Relaxed structures: V2AlC

Biaxial strain was applied to V2AlC in the (11-20) plane. Positive strain is tensile. The atoms and the rest of the lattice relaxed, so that the only stress is the imposed one.

V2AlC (P63/mmc), relaxed in TM (VASP):
{"group": "P6_3/mmc", "cell": {"a": 2.885, "c": 13.093}, "sites": [["Al", "2c", "1/3", "2/3", 0.25], ["C", "2a", 0, 0, 0], ["V", "4f", "1/3", "2/3", 0.586]]}

V2AlC (P63/mmc), -0.5% biaxial strain in the (11-20) plane, relaxed in r2SCAN (our DFT code):
{"group": "Cmcm", "cell": {"a": 2.894, "b": 4.974, "c": 13.049}, "sites": [["Al", "4c", 0, 0.3316, 0.25], ["C", "4a", 0, 0, 0], ["V", "8f", 0, 0.3337, 0.5858]]}

V2AlC (P63/mmc), -0.5% biaxial strain in the (11-20) plane, relaxed in PBEsol (our DFT code):
{"group": "Cmcm", "cell": {"a": 2.886, "b": 4.961, "c": 12.959}, "sites": [["Al", "4c", 0, 0.3317, 0.25], ["C", "4a", 0, 0, 0], ["V", "8f", 0, 0.3337, 0.5854]]}

V2AlC (P63/mmc), -0.5% biaxial strain in the (11-20) plane, relaxed in LDA (VASP):
{"group": "Cmcm", "cell": {"a": 2.87, "b": 4.932, "c": 12.851}, "sites": [["Al", "4c", 0, 0.3316, 0.25], ["C", "4a", 0, 0, 0], ["V", "8f", 0, 0.3338, 0.5857]]}

V2AlC (P63/mmc), -0.5% biaxial strain in the (11-20) plane, relaxed in TM (VASP):
{"group": "Cmcm", "cell": {"a": 2.894, "b": 4.972, "c": 13.026}, "sites": [["Al", "4c", 0, 0.3303, 0.25], ["C", "4a", 0, 0, 0], ["V", "8f", 0, 0.3352, 0.5862]]}

V2AlC (P63/mmc), -0.5% biaxial strain in the (11-20) plane, relaxed in HSE06 (our DFT code):
{"group": "Cmcm", "cell": {"a": 2.873, "b": 4.937, "c": 12.956}, "sites": [["Al", "4c", 0, 0.3315, 0.25], ["C", "4a", 0, 0, 0], ["V", "8f", 0, 0.3337, 0.586]]}

V2AlC (P63/mmc), -1% biaxial strain in the (11-20) plane, relaxed in r2SCAN (our DFT code):
{"group": "Cmcm", "cell": {"a": 2.903, "b": 4.949, "c": 12.984}, "sites": [["Al", "4c", 0, 0.3297, 0.25], ["C", "4a", 0, 0, 0], ["V", "8f", 0, 0.3341, 0.586]]}

V2AlC (P63/mmc), -1% biaxial strain in the (11-20) plane, relaxed in PBEsol (our DFT code):
{"group": "Cmcm", "cell": {"a": 2.894, "b": 4.936, "c": 12.893}, "sites": [["Al", "4c", 0, 0.3298, 0.25], ["C", "4a", 0, 0, 0], ["V", "8f", 0, 0.3342, 0.5856]]}

V2AlC (P63/mmc), -1% biaxial strain in the (11-20) plane, relaxed in LDA (VASP):
{"group": "Cmcm", "cell": {"a": 2.878, "b": 4.907, "c": 12.787}, "sites": [["Al", "4c", 0, 0.3297, 0.25], ["C", "4a", 0, 0, 0], ["V", "8f", 0, 0.3342, 0.5859]]}

V2AlC (P63/mmc), -1% biaxial strain in the (11-20) plane, relaxed in TM (VASP):
{"group": "Cmcm", "cell": {"a": 2.9, "b": 4.947, "c": 12.961}, "sites": [["Al", "4c", 0, 0.3294, 0.25], ["C", "4a", 0, 0, 0], ["V", "8f", 0, 0.3344, 0.5864]]}

V2AlC (P63/mmc), -1% biaxial strain in the (11-20) plane, relaxed in HSE06 (our DFT code):
{"group": "Cmcm", "cell": {"a": 2.883, "b": 4.912, "c": 12.891}, "sites": [["Al", "4c", 0, 0.3295, 0.25], ["C", "4a", 0, 0, 0], ["V", "8f", 0, 0.3341, 0.5862]]}

V2AlC (P63/mmc), -1.5% biaxial strain in the (11-20) plane, relaxed in r2SCAN (our DFT code):
{"group": "Cmcm", "cell": {"a": 2.912, "b": 4.924, "c": 12.918}, "sites": [["Al", "4c", 0, 0.3277, 0.25], ["C", "4a", 0, 0, 0], ["V", "8f", 0, 0.3345, 0.5863]]}

V2AlC (P63/mmc), -1.5% biaxial strain in the (11-20) plane, relaxed in PBEsol (our DFT code):
{"group": "Cmcm", "cell": {"a": 2.903, "b": 4.911, "c": 12.828}, "sites": [["Al", "4c", 0, 0.3278, 0.25], ["C", "4a", 0, 0, 0], ["V", "8f", 0, 0.3346, 0.5859]]}

V2AlC (P63/mmc), -1.5% biaxial strain in the (11-20) plane, relaxed in LDA (VASP):
{"group": "Cmcm", "cell": {"a": 2.886, "b": 4.882, "c": 12.722}, "sites": [["Al", "4c", 0, 0.3277, 0.25], ["C", "4a", 0, 0, 0], ["V", "8f", 0, 0.3347, 0.5862]]}

V2AlC (P63/mmc), -1.5% biaxial strain in the (11-20) plane, relaxed in TM (VASP):
{"group": "Cmcm", "cell": {"a": 2.909, "b": 4.922, "c": 12.896}, "sites": [["Al", "4c", 0, 0.3273, 0.25], ["C", "4a", 0, 0, 0], ["V", "8f", 0, 0.3349, 0.5866]]}

V2AlC (P63/mmc), -1.5% biaxial strain in the (11-20) plane, relaxed in HSE06 (our DFT code):
{"group": "Cmcm", "cell": {"a": 2.9, "b": 4.888, "c": 12.826}, "sites": [["Al", "4c", 0, 0.3267, 0.25], ["C", "4a", 0, 0, 0], ["V", "8f", 0, 0.3348, 0.5865]]}

V2AlC (P63/mmc), -1.5% biaxial strain in the (11-20) plane, relaxed in HISS (our DFT code):
{"group": "Cmcm", "cell": {"a": 2.88, "b": 4.85, "c": 12.798}, "sites": [["Al", "4c", 0, 0.325, 0.25], ["C", "4a", 0, 0, 0], ["V", "8f", 0, 0.3359, 0.5868]]}

V2AlC (P63/mmc), -1.5% biaxial strain in the (11-20) plane, other dimensions held, relaxed in r2SCAN (our DFT code):
{"group": "Cmcm", "cell": {"a": 2.886, "b": 4.924, "c": 12.918}, "sites": [["Al", "4c", 0, 0.3297, 0.25], ["C", "4a", 0, 0, 0], ["V", "8f", 0, 0.3341, 0.5866]]}

V2AlC (P63/mmc), -1.5% biaxial strain in the (11-20) plane, other dimensions held, relaxed in PBEsol (our DFT code):
{"group": "Cmcm", "cell": {"a": 2.878, "b": 4.911, "c": 12.828}, "sites": [["Al", "4c", 0, 0.3297, 0.25], ["C", "4a", 0, 0, 0], ["V", "8f", 0, 0.3342, 0.5861]]}

V2AlC (P63/mmc), -1.5% biaxial strain in the (11-20) plane, other dimensions held, relaxed in LDA (VASP):
{"group": "Cmcm", "cell": {"a": 2.862, "b": 4.882, "c": 12.722}, "sites": [["Al", "4c", 0, 0.3297, 0.25], ["C", "4a", 0, 0, 0], ["V", "8f", 0, 0.3342, 0.5864]]}

V2AlC (P63/mmc), -1.5% biaxial strain in the (11-20) plane, other dimensions held, relaxed in TM (VASP):
{"group": "Cmcm", "cell": {"a": 2.885, "b": 4.922, "c": 12.896}, "sites": [["Al", "4c", 0, 0.3294, 0.25], ["C", "4a", 0, 0, 0], ["V", "8f", 0, 0.3343, 0.5867]]}

V2AlC (P63/mmc), -1.5% biaxial strain in the (11-20) plane, other dimensions held, relaxed in HSE06 (our DFT code):
{"group": "Cmcm", "cell": {"a": 2.865, "b": 4.888, "c": 12.826}, "sites": [["Al", "4c", 0, 0.3296, 0.25], ["C", "4a", 0, 0, 0], ["V", "8f", 0, 0.3341, 0.5868]]}
